Relaxed structures from a DFT study of interstitial Fe in AlAs (F-43m)

They can include metastable forms and reference structures, such as a clean host or a free molecule. Learned potentials proposed many of the starting structures, and made any amorphous part.

A periodic cell (Al27As27Fe, charge +1, atomic moments summing to 2.9 μB), relaxed in r2SCAN:
55
Lattice="-8.5181 0 8.5181 0 8.5181 8.5181 -8.5181 8.5181 0" pbc="T T T"
Al -2.81 2.808 0.002
Al -8.497 8.478 0.019
Al -5.587 2.824 2.809
Al -2.804 5.632 2.835
Al -11.32 8.481 2.839
Al -5.663 8.477 2.85
Al -8.491 11.312 2.844
As -4.223 4.232 4.267
As -7.073 7.046 4.264
As -9.908 9.896 4.261
Al -8.528 2.822 5.743
Al -5.65 5.639 5.685
Al -11.38 5.719 5.721
Al -14.154 8.481 5.707
Al -8.486 8.479 5.673
Al -2.818 8.468 5.692
Al -11.318 11.319 5.671
Al -5.659 11.321 5.687
Al -8.487 14.145 5.68
As -7.067 4.227 7.108
As -9.897 7.078 7.114
As -4.232 7.051 7.106
As -12.756 9.93 7.097
As -7.063 9.886 7.101
As -9.916 12.743 7.101
Al -8.496 5.63 8.527
Al -14.123 5.718 8.473
Al -11.361 8.477 8.483
Al -5.646 8.469 8.519
Al -14.184 11.318 8.536
Al -8.457 11.341 8.476
Al -11.33 14.156 8.525
As -9.908 4.216 9.942
As -7.063 7.047 9.931
As -15.593 9.894 9.946
As -4.22 9.889 9.925
As -12.761 12.748 9.939
As -7.012 12.779 9.884
As -9.91 15.564 9.948
As -12.733 7.083 9.954
As -9.919 9.891 9.955
Fe -8.513 11.352 11.34
Al -8.498 8.397 11.36
Al -11.401 11.335 11.396
Al -14.181 14.148 11.369
Al -8.488 14.15 11.363
As -9.922 7.044 12.796
As -12.766 9.884 12.802
As -7.082 9.912 12.762
As -15.593 12.733 12.782
As -9.968 12.769 12.839
As -12.772 15.604 12.764
As -9.924 9.885 15.632
As -12.75 12.746 15.616
As -15.607 15.599 15.606

A periodic cell (Al64As64Fe, charge +2, atomic moments summing to 3.5 μB), relaxed in r2SCAN:
129
Lattice="-11.3574 0 11.3574 0 11.3574 11.3574 -11.3574 11.3574 0" pbc="T T T"
Al -5.672 2.844 2.849
Al -8.521 5.698 2.844
Al -11.354 8.516 2.84
Al -14.173 11.35 2.845
As -4.256 4.263 4.259
As -7.092 7.1 4.262
As -9.935 9.939 4.253
As -12.775 12.783 4.262
Al -8.517 2.838 5.696
Al -2.838 2.842 5.678
Al -5.675 5.678 5.68
Al -14.192 8.509 5.682
Al -8.522 8.516 5.662
Al -2.835 8.515 5.678
Al -17.035 11.355 5.694
Al -11.356 11.352 5.662
As -7.092 4.261 7.099
As -9.925 7.095 7.097
As -4.257 7.1 7.097
As -12.777 9.95 7.098
As -7.083 9.925 7.082
As -15.616 12.784 7.096
As -9.95 12.795 7.08
As -12.777 15.622 7.095
Al -8.526 11.352 8.419
Al -11.352 2.836 8.519
Al -8.52 5.66 8.518
Al -2.839 5.68 8.517
Al -17.035 8.519 8.518
Al -11.42 8.453 8.465
Al -5.672 8.509 8.513
Al -19.873 11.357 8.525
Al -14.217 11.353 8.514
Al -17.038 14.194 8.522
Al -11.365 14.206 8.508
As -9.934 4.253 9.939
As -7.086 7.084 9.923
As -15.621 9.939 9.939
As -9.955 9.925 9.928
As -4.239 9.921 9.925
As -18.454 12.778 9.938
As -12.799 12.798 9.916
As -7.075 12.784 9.938
As -15.616 15.622 9.934
As -9.951 15.633 9.921
As -12.776 18.456 9.934
As -12.785 7.087 9.954
Fe -8.519 11.382 11.308
Al -14.174 2.836 11.358
Al -17.035 5.699 11.357
Al -11.353 5.66 11.356
Al -8.497 8.436 11.365
Al -19.874 8.525 11.358
Al -14.213 8.517 11.354
Al -5.572 11.338 11.377
Al -22.704 11.356 11.358
Al -17.042 11.357 11.358
Al -11.463 11.376 11.357
Al -19.873 14.188 11.358
Al -14.215 14.201 11.361
Al -8.532 14.295 11.37
Al -17.035 17.022 11.362
Al -11.357 17.052 11.362
Al -14.176 19.87 11.365
As -12.775 4.261 12.783
As -15.614 7.1 12.784
As -9.943 7.086 12.784
As -18.454 9.938 12.778
As -12.789 9.926 12.789
As -7.085 9.916 12.8
As -21.293 12.778 12.778
As -15.62 12.777 12.775
As -9.954 12.785 12.798
As -4.238 12.79 12.797
As -18.454 15.611 12.776
As -12.777 15.617 12.767
As -7.084 15.634 12.793
As -15.611 18.452 12.77
As -9.935 18.461 12.776
As -12.768 21.296 12.777
Al -14.193 5.68 14.2
Al -17.038 8.521 14.196
Al -11.352 8.515 14.2
Al -19.874 11.356 14.189
Al -14.212 11.361 14.197
Al -22.709 14.193 14.195
Al -17.035 14.194 14.194
Al -19.869 17.021 14.195
Al -14.194 17.033 14.204
Al -8.505 11.355 14.27
Al -11.412 14.25 14.262
Al -16.976 19.823 14.259
As -12.772 7.104 15.612
As -15.613 9.933 15.618
As -9.942 9.931 15.627
As -18.456 12.776 15.609
As -12.782 12.762 15.626
As -7.085 12.79 15.629
As -21.297 15.621 15.615
As -15.616 15.614 15.616
As -9.922 15.621 15.624
As -18.465 18.452 15.623
As -12.775 18.455 15.617
As -15.606 21.308 15.627
Al -11.357 5.682 17.034
Al -17.034 11.361 17.016
Al -19.871 14.198 17.014
Al -14.196 14.203 17.038
Al -17.027 17.034 17.037
Al -11.363 17.035 17.037
Al -11.352 11.357 17.053
Al -19.871 19.877 17.051
As -12.775 9.934 18.456
As -15.612 12.761 18.454
As -9.933 12.776 18.461
As -18.471 15.62 18.453
As -12.774 15.614 18.458
As -21.298 18.458 18.454
As -15.616 18.455 18.458
As -18.455 21.297 18.461
Al -16.969 14.262 19.813
Al -14.175 11.359 19.877
Al -14.197 17.031 19.869
Al -19.872 17.057 19.875
Al -22.71 19.879 19.88
As -12.768 12.776 21.297
As -15.611 15.619 21.316
As -18.454 18.463 21.296
As -21.292 21.296 21.296

A periodic cell (Al64As64Fe, atomic moments summing to 2.1 μB), relaxed in r2SCAN:
129
Lattice="-11.3574 0 11.3574 0 11.3574 11.3574 -11.3574 11.3574 0" pbc="T T T"
Al -0.002 0.003 0.002
Al -2.839 2.84 0
Al -2.837 0.003 2.837
Al -5.679 2.84 2.839
Al 0 2.84 2.839
Al -8.519 5.678 2.839
Al -2.84 5.677 2.841
Al -5.68 8.516 2.84
Al -8.518 11.355 2.841
As -4.258 4.258 4.259
As -7.099 7.097 4.259
As -9.94 9.937 4.257
As -12.775 12.779 4.26
Al -8.518 2.838 5.679
Al -5.678 5.677 5.679
Al -8.519 8.517 5.678
Al -2.839 8.516 5.681
Al -11.357 11.355 5.679
Al -5.679 11.354 5.679
Al -14.195 14.198 5.68
As -7.098 4.258 7.099
As -9.938 7.097 7.097
As -4.258 7.097 7.1
As -12.779 9.935 7.096
As -7.098 9.936 7.099
As -15.618 12.777 7.095
As -9.935 12.777 7.097
As -12.773 15.62 7.098
Al -11.358 2.84 8.517
Al -5.678 2.838 8.518
Al -8.518 5.677 8.518
Al -17.014 8.542 8.541
Al -11.357 8.516 8.516
Al -5.677 8.517 8.519
Al -14.196 11.357 8.512
Al -8.518 11.354 8.518
Al -2.84 11.355 8.518
Al -11.36 14.191 8.514
Al -14.195 17.035 8.52
Al -8.543 17.009 8.544
As -9.938 4.258 9.938
As -12.778 7.096 9.934
As -7.097 7.097 9.938
As -15.605 9.947 9.95
As -9.939 9.937 9.938
As -4.257 9.937 9.939
As -18.459 12.777 9.935
As -12.778 12.774 9.935
As -7.097 12.777 9.934
As -15.615 15.615 9.939
As -9.947 15.602 9.948
As -12.772 18.458 9.935
Al -8.517 2.84 11.358
Al -11.356 5.677 11.356
Al -14.194 8.509 11.36
Al -8.516 8.516 11.357
Al -17.043 11.357 11.359
Al -11.358 11.354 11.359
Al -5.678 11.355 11.356
Al -14.196 14.193 11.358
Al -8.512 14.19 11.361
Al -17.034 17.035 11.359
Al -11.359 17.038 11.36
Al -14.195 19.872 11.358
As -12.777 4.26 12.777
As -15.62 7.096 12.778
As -9.934 7.096 12.776
As -18.458 9.935 12.776
As -12.777 9.932 12.777
As -7.095 9.935 12.778
As -21.294 12.779 12.779
As -15.62 12.774 12.777
As -9.934 12.774 12.778
As -4.26 12.779 12.775
As -18.457 15.62 12.78
As -12.777 15.617 12.778
As -7.097 15.62 12.775
As -15.618 18.458 12.781
As -9.936 18.458 12.774
As -12.777 21.295 12.777
Al -11.359 8.509 14.195
Al -14.196 11.354 14.196
Al -8.51 11.357 14.196
Al -17.041 14.191 14.194
Al -11.357 14.193 14.197
Al -19.877 17.033 14.204
Al -14.195 17.038 14.195
Al -17.033 19.877 14.205
Al -11.358 19.872 14.197
As -12.777 7.096 15.62
As -15.615 9.937 15.616
As -9.949 9.947 15.605
As -18.457 12.777 15.62
As -12.776 12.774 15.62
As -7.095 12.777 15.619
As -21.294 15.615 15.617
As -15.607 15.603 15.607
As -9.939 15.615 15.615
As -18.455 18.457 15.619
As -12.781 18.457 15.619
As -15.613 21.299 15.613
Al -8.54 8.542 17.013
Al -11.358 11.358 17.044
Al -19.878 14.201 17.034
Al -14.193 14.191 17.041
Al -22.706 17.033 17.034
Al -17.012 17.01 17.011
Al -11.358 17.036 17.035
Al -14.206 19.877 17.033
Al -17.032 22.707 17.033
As -12.775 9.935 18.459
As -15.619 12.777 18.457
As -9.935 12.777 18.459
As -18.456 15.619 18.456
As -12.781 15.62 18.456
As -21.291 18.457 18.457
Fe -18.462 18.484 18.455
As -15.621 18.457 18.454
As -18.456 21.298 18.456
Al -17.034 14.201 19.878
Al -14.205 17.033 19.877
Al -22.705 19.877 19.879
Al -19.878 22.707 19.879
As -12.779 12.779 21.294
As -15.617 15.616 21.294
As -18.457 18.457 21.292
As -21.299 21.299 21.299
Al -17.034 17.033 22.708
Al -19.879 19.877 22.706

A periodic cell (Al64As64Fe, charge +1, atomic moments summing to 2.9 μB), relaxed in r2SCAN:
129
Lattice="-11.3574 0 11.3574 0 11.3574 11.3574 -11.3574 11.3574 0" pbc="T T T"
Al -0.008 0.006 0.009
Al -2.833 2.833 0.009
Al -5.667 5.665 0.01
Al -8.534 8.531 0.008
Al -2.834 0.006 2.835
Al -5.675 2.839 2.844
Al -0.008 2.833 2.834
Al -8.516 5.68 2.844
Al -2.843 5.671 2.844
Al -11.358 8.521 2.843
Al -5.682 8.515 2.844
Al -8.524 11.357 2.843
As -4.264 4.261 4.265
As -7.099 7.099 4.261
As -9.935 9.934 4.261
As -12.778 12.779 4.262
Al -5.667 0.007 5.667
Al -8.516 2.841 5.681
Al -2.843 2.839 5.676
Al -11.355 5.68 5.682
Al -5.683 5.68 5.683
Al -0.01 5.665 5.668
Al -8.516 8.516 5.682
Al -2.844 8.515 5.682
Al -11.355 11.354 5.672
Al -5.682 11.357 5.682
As -7.099 4.258 7.1
As -9.938 7.099 7.1
As -4.261 7.099 7.099
As -12.779 9.931 7.094
As -7.099 9.939 7.099
As -15.618 12.777 7.1
As -9.931 12.78 7.093
As -12.78 15.617 7.099
Al -8.533 0.004 8.534
Al -11.357 2.839 8.524
Al -5.681 2.84 8.517
Al -8.516 5.679 8.517
Al -2.844 5.68 8.517
Al -11.356 8.515 8.516
Al -5.682 8.516 8.517
Al -0.008 8.531 8.534
Al -14.184 11.364 8.506
Al -8.515 11.357 8.516
Al -2.842 11.357 8.525
Al -11.368 14.181 8.504
Al -17.004 8.577 8.581
Al -8.588 17.005 8.588
As -9.934 4.259 9.934
As -12.778 7.094 9.933
As -7.099 7.099 9.938
As -9.932 9.934 9.933
As -4.261 9.934 9.935
As -18.456 12.777 9.937
As -12.775 12.774 9.938
As -7.093 12.78 9.932
As -15.621 15.62 9.936
As -12.78 18.455 9.938
As -15.583 9.958 9.964
As -9.963 15.58 9.963
Al -14.2 14.197 11.347
Al -8.523 2.839 11.358
Al -11.354 5.669 11.355
Al -5.681 5.68 11.355
Al -14.183 8.502 11.37
Al -8.515 8.515 11.356
Al -2.842 8.521 11.359
Al -11.351 11.35 11.35
Al -17.046 11.36 11.364
Al -5.671 11.354 11.356
Al -8.503 14.181 11.369
Al -11.364 17.044 11.364
As -12.778 4.263 12.779
As -15.619 7.098 12.78
As -9.932 7.094 12.779
As -18.457 9.936 12.78
As -12.775 9.939 12.775
As -7.094 9.931 12.78
As -21.295 12.779 12.779
As -15.608 12.767 12.768
As -9.938 12.774 12.775
As -4.262 12.779 12.779
As -18.457 15.621 12.78
As -12.768 15.606 12.768
As -7.099 15.617 12.78
As -15.622 18.456 12.78
As -9.937 18.455 12.78
As -12.779 21.295 12.779
Al -11.37 8.502 14.183
Al -14.201 11.346 14.201
Al -8.505 11.365 14.184
Al -17.051 14.166 14.169
Al -11.347 14.197 14.2
Al -19.884 17.025 14.206
Al -14.168 17.047 14.169
Al -17.025 19.882 14.207
As -15.547 15.544 15.547
As -12.78 7.098 15.619
As -15.622 9.936 15.622
As -9.965 9.96 15.582
As -18.459 12.782 15.624
As -12.768 12.767 15.608
As -7.1 12.777 15.618
As -21.306 15.615 15.612
As -9.936 15.62 15.621
As -12.78 18.456 15.622
As -15.613 21.304 15.614
As -18.442 18.441 15.654
Al -16.924 16.93 16.926
Al -8.583 8.579 17.003
Al -11.364 11.361 17.046
Al -19.885 14.21 17.027
Al -14.206 19.882 17.026
Al -14.168 14.166 17.051
As -18.443 15.662 18.443
Fe -18.439 18.447 18.433
As -15.652 18.441 18.442
As -12.78 9.936 18.457
As -15.623 12.782 18.46
As -9.937 12.777 18.456
As -12.78 15.62 18.458
As -21.302 18.455 18.457
As -18.456 21.3 18.456
Al -17.027 14.21 19.885
Al -14.204 17.025 19.885
As -12.779 12.779 21.296
As -15.612 15.615 21.306
As -18.457 18.455 21.302
As -21.302 21.301 21.302

A periodic cell (Al27As27Fe, atomic moments summing to 2.1 μB), relaxed in r2SCAN:
55
Lattice="-8.5181 0 8.5181 0 8.5181 8.5181 -8.5181 8.5181 0" pbc="T T T"
Al -2.856 0.062 2.886
Al -5.717 2.886 2.853
Al -5.698 8.582 2.889
As -7.143 7.053 4.241
As -4.277 4.294 4.266
As -9.942 9.995 4.295
Fe -5.907 8.737 5.509
Al -5.703 0.05 5.698
Al -8.549 2.889 5.685
Al -2.868 2.88 5.694
Al -11.376 5.727 5.71
Al -5.721 5.667 5.678
Al -8.489 8.601 5.704
Al -5.722 11.333 5.685
As -7.133 4.296 7.126
As -9.941 7.164 7.109
As -4.35 7.219 7.056
As -12.802 9.988 7.118
As -10.002 12.869 7.1
As -7.162 10.045 7.247
Al -8.522 0.06 8.542
Al -11.383 2.898 8.535
Al -5.708 2.878 8.536
Al -14.212 5.717 8.53
Al -8.548 5.731 8.536
Al -2.897 5.778 8.511
Al -11.383 8.556 8.533
Al -5.732 8.6 8.597
Al -8.614 11.47 8.556
As -9.976 9.993 9.949
As -12.823 12.866 9.924
As -9.986 15.698 9.936
As -9.958 4.312 9.959
As -7.128 7.138 9.973
As -12.809 7.151 9.961
As -15.629 9.992 9.973
As -4.264 9.997 9.975
As -7.132 12.838 9.955
Al -11.372 11.466 11.314
Al -8.597 14.237 11.323
Al -8.534 2.894 11.386
Al -11.385 5.729 11.368
Al -5.704 5.73 11.397
Al -8.55 8.576 11.371
As -12.697 10.028 12.746
As -9.949 7.135 12.789
As -7.129 9.987 12.794
As -15.625 12.815 12.811
As -9.968 12.836 12.786
As -12.794 15.669 12.806
Al -8.526 5.727 14.213
Al -11.331 8.597 14.183
As -9.95 9.996 15.648
As -12.813 12.803 15.614
As -15.636 15.668 15.638

A periodic cell (Al27As27Fe, atomic moments summing to 2.1 μB), relaxed in r2SCAN:
55
Lattice="-8.5181 0 8.5181 0 8.5181 8.5181 -8.5181 8.5181 0" pbc="T T T"
Al -8.509 8.519 0.009
Al -2.84 5.648 2.817
Al -5.666 8.496 2.832
Al -8.511 11.326 2.829
As -4.263 4.247 4.237
As -9.913 9.903 4.242
As -7.083 7.067 4.257
Al -2.836 2.804 5.607
Al -8.505 2.828 5.683
Al -5.674 5.644 5.686
Al -8.507 8.477 5.675
Al -5.671 11.335 5.68
Al -8.561 14.163 5.708
As -12.752 9.869 6.967
As -7.043 4.198 7.125
As -9.919 7.061 7.099
As -4.27 7.109 7.079
As -7.084 9.909 7.082
As -9.995 12.731 7.144
Al -8.492 5.63 8.505
Al -2.854 5.743 8.535
Al -11.361 8.48 8.512
Al -5.683 8.497 8.529
Al -8.459 11.334 8.512
Al -2.836 11.332 8.518
Al -5.66 14.168 8.519
Al -14.107 11.301 8.579
Fe -11.62 11.038 8.781
As -9.927 4.233 9.931
As -12.771 7.077 9.929
As -7.108 7.073 9.942
As -15.596 9.925 9.942
As -9.831 9.891 9.928
As -4.255 9.912 9.94
As -7.081 12.767 9.942
As -9.914 15.622 9.949
As -12.79 12.917 9.972
Al -11.406 11.331 11.308
Al -8.507 8.448 11.403
Al -5.679 11.321 11.356
Al -14.256 14.195 11.42
Al -8.515 14.171 11.361
Al -11.364 17.008 11.366
As -9.941 12.731 12.749
As -9.966 7.063 12.791
As -12.784 9.934 12.764
As -7.102 9.907 12.781
As -15.653 12.747 12.811
As -12.777 15.585 12.792
Al -11.366 8.525 14.19
Al -11.334 14.158 14.188
Al -14.246 16.959 14.186
As -9.931 9.925 15.614
As -12.767 12.755 15.611
As -15.641 15.572 15.639

A periodic cell (Al27As27Fe, atomic moments summing to 2.1 μB), relaxed in r2SCAN:
55
Lattice="-8.5181 0 8.5181 0 8.5181 8.5181 -8.5181 8.5181 0" pbc="T T T"
Al -5.742 8.52 2.808
Al -0.076 2.857 2.869
Al -2.843 5.622 2.88
As -4.325 4.249 4.249
As -7.145 7.117 4.231
As -10.004 9.935 4.257
Al -0.067 5.625 5.649
Al -2.912 2.832 5.673
Al -5.717 5.716 5.654
Al -8.562 8.515 5.657
Al -5.699 11.341 5.652
As -7.142 4.302 7.058
As -9.986 7.098 7.061
As -4.282 7.118 7.075
As -12.875 9.932 7.101
As -7.14 9.938 7.068
As -9.997 12.762 7.089
Al -5.721 2.933 8.508
Al -8.566 5.691 8.499
Al -2.854 5.714 8.502
Al -11.386 8.516 8.485
Al -5.716 8.523 8.489
Al -8.56 11.341 8.494
Al -5.744 14.167 8.486
Al -16.944 8.486 8.553
Fe -14.425 8.159 8.802
As -9.972 4.257 9.922
As -12.709 7.05 9.944
As -7.138 7.106 9.909
As -9.985 9.94 9.911
As -4.288 9.943 9.902
As -12.781 12.816 9.92
As -7.154 12.771 9.901
As -9.938 15.638 9.914
As -15.63 10.084 9.959
Al -5.72 5.685 11.328
Al -8.566 8.511 11.326
Al -2.865 8.518 11.31
Al -11.395 11.358 11.34
Al -5.721 11.359 11.304
Al -8.55 14.198 11.333
As -7.149 9.961 12.72
As -12.791 15.618 12.724
As -9.966 7.09 12.768
As -12.8 9.922 12.751
As -15.64 12.775 12.761
As -9.969 12.775 12.757
Al -5.714 8.521 14.086
Al -11.359 8.535 14.194
Al -8.548 11.358 14.181
Al -11.402 14.184 14.167
As -15.618 15.587 15.455
As -9.901 9.913 15.632
As -12.805 12.762 15.595
Al -11.366 11.341 17.002

A periodic cell (Al27As27Fe, charge +1, atomic moments summing to 2.8 μB), relaxed in r2SCAN:
55
Lattice="-8.5181 0 8.5181 0 8.5181 8.5181 -8.5181 8.5181 0" pbc="T T T"
Al -5.679 5.677 0.004
Al -0.033 2.842 2.829
Al -8.53 5.707 2.845
Al -2.868 5.674 2.818
As -4.305 4.287 4.239
As -7.119 7.134 4.255
As -9.966 9.949 4.257
Al -2.883 2.857 5.62
Al -11.369 5.673 5.694
Al -5.709 5.705 5.666
Al -0.01 5.667 5.666
Al -8.542 8.539 5.676
Al -5.688 11.361 5.682
As -12.902 9.936 6.997
As -7.136 4.288 7.071
As -9.955 7.117 7.092
As -4.291 7.131 7.078
As -7.118 9.951 7.093
As -9.985 12.788 7.124
Al -5.758 2.859 8.494
Al -8.556 5.675 8.506
Al -2.86 5.765 8.514
Al -11.377 8.494 8.514
Al -5.702 8.53 8.514
Fe -11.372 11.016 8.514
Al -8.47 11.38 8.536
Al -2.858 11.352 8.514
As -9.964 4.261 9.928
As -12.8 7.119 9.939
As -7.102 7.069 9.915
As -4.283 9.941 9.932
As -15.638 9.953 9.933
As -12.768 12.788 9.909
As -9.946 15.649 9.947
As -9.848 9.943 10.035
As -7.098 12.81 9.961
Al -5.709 5.668 11.365
Al -8.479 8.413 11.411
Al -14.216 8.541 11.352
Al -2.865 8.531 11.354
Al -5.699 11.345 11.353
Al -11.351 11.38 11.415
As -9.976 7.069 12.789
As -7.116 9.923 12.775
As -12.793 9.953 12.77
As -15.638 12.76 12.773
As -9.929 12.806 12.793
As -12.777 15.586 12.758
Al -5.753 8.412 14.139
Al -11.373 8.533 14.188
Al -8.535 11.346 14.194
As -9.956 9.942 15.61
As -12.791 12.778 15.619
As -15.654 15.588 15.634
Al -8.537 8.533 17.031

A periodic cell (Al27As27Fe, charge +2, net moment 4 μB), relaxed in HSE06:
55
Lattice="-8.5181 0 8.5181 0 8.5181 8.5181 -8.5181 8.5181 0" pbc="T T T"
Al -2.801 2.8 0.022
Al -8.487 8.493 0.022
Al -5.549 2.807 2.846
Al -2.798 5.625 2.842
Al -8.492 5.735 2.846
Al -11.314 8.491 2.848
Al -5.664 8.489 2.838
Al -8.494 11.318 2.843
As -4.219 4.242 4.285
As -7.056 7.074 4.279
As -9.906 9.905 4.26
Al -5.646 5.649 5.692
Al -11.398 5.71 5.741
Al -14.124 8.44 5.733
Al -8.499 8.488 5.67
Al -2.817 8.481 5.685
Al -11.313 11.317 5.669
Al -5.667 11.318 5.671
Al -8.488 14.144 5.664
Al -8.489 2.807 5.789
As -7.051 4.241 7.12
As -9.889 7.062 7.109
As -4.234 7.073 7.101
As -12.756 9.939 7.097
As -7.064 9.886 7.09
As -9.929 12.764 7.091
Al -8.494 11.327 8.419
Al -8.493 5.627 8.54
Al -14.113 5.708 8.455
Al -11.397 8.436 8.457
Al -5.652 8.479 8.519
Al -14.183 11.315 8.542
Al -11.342 14.169 8.513
As -9.908 4.219 9.945
As -7.058 7.055 9.93
As -15.594 9.907 9.95
As -9.926 9.866 9.928
As -4.222 9.883 9.933
As -12.763 12.762 9.928
As -7.035 12.751 9.919
As -9.927 15.586 9.926
As -12.746 7.062 9.966
Fe -8.523 11.362 11.329
Al -8.49 8.386 11.366
Al -11.432 11.326 11.362
Al -14.188 14.146 11.366
As -9.926 7.053 12.796
As -12.765 9.888 12.791
As -7.059 9.892 12.794
As -15.594 12.732 12.776
As -9.935 12.749 12.821
As -12.758 15.587 12.752
As -9.924 9.887 15.636
As -12.75 12.714 15.62
As -15.622 15.584 15.616

A periodic cell (Al27As27Fe, charge +1, net moment 3 μB), relaxed in HSE06:
55
Lattice="-8.5181 0 8.5181 0 8.5181 8.5181 -8.5181 8.5181 0" pbc="T T T"
Al -0.014 0.01 0.017
Al -2.841 2.839 0.018
Al -5.707 5.7 0.019
Al -2.842 0.01 2.846
Al -0.014 2.839 2.844
Al -8.541 5.694 2.846
Al -5.697 8.546 2.849
Al -5.689 2.852 2.858
Al -2.859 5.689 2.861
As -4.271 4.27 4.274
As -7.101 7.104 4.261
As -9.956 9.956 4.27
Al -5.703 0.011 5.706
Al -8.54 2.843 5.701
Al -2.856 2.851 5.691
Al -5.685 5.687 5.688
Al -0.016 5.701 5.71
Al -8.53 8.519 5.656
Al -2.845 8.545 5.7
Al -11.328 5.747 5.756
Al -5.763 11.328 5.765
As -7.1 4.263 7.103
As -9.908 7.129 7.14
As -4.259 7.104 7.104
As -7.135 9.898 7.137
As -12.795 9.957 7.113
As -9.957 12.791 7.112
Al -8.529 5.645 8.531
Al -11.4 8.508 8.516
Al -5.653 8.521 8.532
Al -14.215 11.361 8.544
Al -8.513 11.389 8.516
Al -11.36 14.212 8.544
As -7.14 7.132 9.907
As -9.878 9.872 9.879
As -15.635 9.95 9.949
As -9.961 4.268 9.963
As -12.798 7.111 9.962
As -4.267 9.956 9.959
As -12.772 12.775 9.986
As -7.111 12.792 9.96
As -9.949 15.634 9.952
Al -5.757 5.749 11.328
Al -11.254 11.261 11.26
Al -8.514 8.509 11.403
As -9.959 7.11 12.8
As -12.776 9.998 12.78
As -7.11 9.957 12.797
As -15.633 12.792 12.794
Fe -12.776 12.791 12.77
As -9.982 12.774 12.776
As -12.792 15.628 12.791
As -9.947 9.951 15.637
As -12.792 12.791 15.634
As -15.633 15.635 15.635

A periodic cell (Al27As27Fe, net moment 2 μB), relaxed in HSE06:
55
Lattice="-8.5181 0 8.5181 0 8.5181 8.5181 -8.5181 8.5181 0" pbc="T T T"
Al 0 0.002 0.002
Al -2.84 5.676 2.843
Al -5.68 8.522 2.841
Al -8.507 11.352 2.845
As -4.258 4.256 4.261
As -7.097 7.092 4.251
As -9.939 9.94 4.256
Al -11.335 5.703 5.704
Al -5.677 5.676 5.679
Al -8.518 8.51 5.665
Al -2.838 8.521 5.682
Al -5.708 11.324 5.712
Al -11.356 11.354 5.683
Al -8.505 14.193 5.687
As -7.093 4.25 7.094
As -9.922 7.108 7.116
As -4.249 7.092 7.098
As -12.783 9.939 7.099
As -7.113 9.915 7.118
As -9.937 12.782 7.099
Al -8.518 5.655 8.521
Al -11.373 8.51 8.52
Al -5.661 8.509 8.522
Al -14.194 11.352 8.529
Al -8.518 11.366 8.521
Al -2.84 11.352 8.512
Al -11.351 14.192 8.53
Al -5.685 14.194 8.51
As -9.943 4.249 9.947
As -12.787 7.093 9.942
As -7.113 7.108 9.925
As -15.616 9.937 9.939
As -9.922 9.915 9.925
As -4.252 9.94 9.943
As -12.776 12.782 9.941
As -7.098 12.783 9.941
As -9.935 15.623 9.936
Al -5.7 5.702 11.338
Al -11.329 11.325 11.329
Al -8.517 8.509 11.377
Al -5.68 11.354 11.359
Al -8.53 14.193 11.354
Al -11.354 17.027 11.359
As -9.939 7.092 12.79
As -12.778 9.943 12.779
As -7.097 9.94 12.786
As -15.613 12.782 12.781
Fe -12.784 12.811 12.778
As -9.943 12.782 12.777
As -12.777 15.622 12.779
Al -8.528 11.353 14.197
Al -14.198 17.027 14.201
As -9.938 9.937 15.618
As -12.78 12.782 15.616
As -15.62 15.624 15.622

A periodic cell (Al27As27Fe, charge -1, net moment 3 μB), relaxed in HSE06:
55
Lattice="-8.5181 0 8.5181 0 8.5181 8.5181 -8.5181 8.5181 0" pbc="T T T"
Al -5.68 5.678 0.003
Al -8.518 8.517 0.002
Al -2.842 5.681 2.845
Al -5.668 8.511 2.85
Al -8.506 11.359 2.851
As -9.938 9.94 4.248
As -4.258 4.258 4.261
As -7.102 7.101 4.26
Al -11.347 5.683 5.694
Al -5.675 5.681 5.678
Al -8.526 8.516 5.672
Al -2.851 8.513 5.671
Al -11.359 11.346 5.68
Al -5.692 11.331 5.702
Al -8.517 14.192 5.684
As -7.094 4.249 7.096
As -9.928 7.099 7.108
As -4.258 7.102 7.104
As -12.789 9.941 7.102
As -7.115 9.918 7.118
As -9.94 12.779 7.097
Al -8.517 5.652 8.522
Al -11.366 8.516 8.512
Al -5.666 8.514 8.53
Al -14.187 11.358 8.532
Al -8.518 11.353 8.521
Al -11.356 14.194 8.52
As -9.943 4.249 9.944
As -12.776 7.102 9.936
As -7.105 7.098 9.936
As -15.612 9.935 9.946
As -9.921 9.919 9.925
As -4.246 9.941 9.939
As -12.764 12.785 9.925
As -7.096 12.779 9.943
As -9.936 15.622 9.937
Al -5.687 5.681 11.35
Al -11.344 11.332 11.341
Al -8.51 8.514 11.372
Al -5.676 11.347 11.362
Al -8.518 14.194 11.357
Al -11.364 17.027 11.365
As -9.935 7.101 12.782
As -12.779 9.937 12.777
As -7.099 9.941 12.793
As -15.628 12.781 12.795
Fe -12.781 12.805 12.778
As -9.928 12.784 12.763
As -12.776 15.63 12.78
Al -8.53 11.36 14.19
Al -14.189 17.027 14.195
As -9.944 9.936 15.612
As -12.792 12.787 15.63
As -15.619 15.622 15.62
Al -11.367 11.359 17.025
